Pd2CuSn (Pmm2)

Pd2CuSn was derived from Ag2CuSn (Pmm2; itself made from Ag3Sn by substitution) by replacing Ag by Pd.

Structure relaxed by PBEsol in the program VASP. Relaxed separately: the machine-learned potential MACE-MPA-0.

Computing times, on virtual CPUs of a shared server
Method | k-points | One run
PBEsol (VASP) | 8×7×8 | 3.3 min on 2 CPUs
r2SCAN+rVV10 (VASP) | 8×7×8 | 7.7 min on 8 CPUs
MACE-MPA-0 | n/a | under 1 s on 1 CPU
One run is the wall time to compute the 8-atom cell from scratch, at fixed geometry with those k-points, plus any analysis of its bands, orbitals and charges, which differs between methods.

The density of states is a broadened average over interpolated bands, and can be 20% or more from the value at the Fermi level itself.

The crystal is orthorhombic, Pmm2 (No. 25), with a = 4.457 Å, b = 5.594 Å, c = 4.858 Å. Its sites are Cu 2g (0, 0.246, 0.841); Pd 1c (1/2, 0, 0.663), 1b (0, 1/2, 0.354), 2h (1/2, 0.251, 0.154); Sn 1a (0, 0, 0.324), 1d (1/2, 1/2, 0.670).

Method | Formation energy (eV/atom) | Volume per atom (Å³) | Bulk modulus (GPa) | Density of states at E_F (states/eV per atom)
PBEsol | −0.375 | 15.14 | n/a | 0.41
MACE-MPA-0 | −0.352 | 15.91 | 122 | n/a

It has no band gap in PBEsol.

At 0 K, MACE-MPA-0 finds no imaginary vibration in a supercell of 64 atoms.